Relaxed structures: HfNbSn

Films of HfNbSn were cut with (001) or (100) faces. Each has the bulk's composition, and bare surfaces. Indices refer to the conventional cell of the ordered crystal (I4/mmm). The in-plane lattice was held at the bulk's, and all atoms relaxed.

HfNbSn (I4/mmm), relaxed in PBEsol:
{"group": "I4/mmm", "cell": {"a": 4.015, "c": 15.157}, "sites": [["Hf", "4e", 0, 0, 0.1698], ["Nb", "4c", 0, 0.5, 0], ["Sn", "4e", 0, 0, 0.361]]}

The (001) surface of HfNbSn (I4/mmm), 15.2 Å film, relaxed in r2SCAN:
12
Lattice="4.0531 0 0 0 4.0531 0 0 0 25.723" pbc="T T F"
Sn 0 0 6.783
Hf 2.027 2.027 6.824
Nb 2.027 0 9.059
Nb 0 2.027 9.059
Sn 0 0 11.212
Hf 2.027 2.027 11.574
Hf 0 0 14.149
Sn 2.027 2.027 14.511
Nb 2.027 0 16.664
Nb 0 2.027 16.664
Hf 0 0 18.899
Sn 2.027 2.027 18.94

The (001) surface of HfNbSn (I4/mmm), 15.2 Å film, relaxed in PBEsol:
12
Lattice="4.0147 0 0 0 4.0147 0 0 0 25.723" pbc="T T F"
Sn 0 0 6.827
Hf 2.007 2.007 6.876
Nb 2.007 0 9.09
Nb 0 2.007 9.09
Sn 0 0 11.223
Hf 2.007 2.007 11.589
Hf 0 0 14.134
Sn 2.007 2.007 14.5
Nb 2.007 0 16.633
Nb 0 2.007 16.633
Hf 0 0 18.847
Sn 2.007 2.007 18.896

The (100) surface of HfNbSn (I4/mmm), 8.0 Å film, relaxed in r2SCAN:
24
Lattice="15.256 0 0 0 4.0531 0 0 0 19.0222" pbc="T T F"
Sn 2.181 2.027 6.036
Sn 13.074 2.027 6.036
Nb 0 0 6.362
Nb 7.628 0 6.825
Hf 5.218 2.027 6.767
Hf 10.038 2.027 6.767
Hf 2.606 0 8.188
Hf 12.65 0 8.188
Nb 0 2.027 8.206
Sn 5.475 0 8.799
Sn 9.78 0 8.799
Nb 7.628 2.027 8.803
Nb 0 0 10.219
Sn 2.153 2.027 10.223
Sn 13.103 2.027 10.223
Nb 7.628 0 10.816
Hf 5.022 2.027 10.834
Hf 10.234 2.027 10.834
Nb 0 2.027 12.197
Hf 2.41 0 12.255
Hf 12.846 0 12.255
Nb 7.628 2.027 12.66
Sn 5.446 0 12.987
Sn 9.809 0 12.987

The (100) surface of HfNbSn (I4/mmm), 8.0 Å film, relaxed in PBEsol:
24
Lattice="15.1563 0 0 0 4.0147 0 0 0 19.0222" pbc="T T F"
Sn 2.16 2.007 6.005
Sn 12.996 2.007 6.005
Nb 0 0 6.344
Hf 5.187 2.007 6.836
Hf 9.97 2.007 6.836
Nb 7.578 0 6.919
Hf 2.598 0 8.136
Hf 12.558 0 8.136
Nb 0 2.007 8.181
Sn 5.43 0 8.864
Sn 9.726 0 8.864
Nb 7.578 2.007 8.863
Nb 0 0 10.16
Sn 2.148 2.007 10.158
Sn 13.008 2.007 10.158
Nb 7.578 0 10.841
Hf 4.98 2.007 10.886
Hf 10.176 2.007 10.886
Nb 0 2.007 12.103
Hf 2.392 0 12.187
Hf 12.765 0 12.187
Nb 7.578 2.007 12.678
Sn 5.418 0 13.018
Sn 9.738 0 13.018
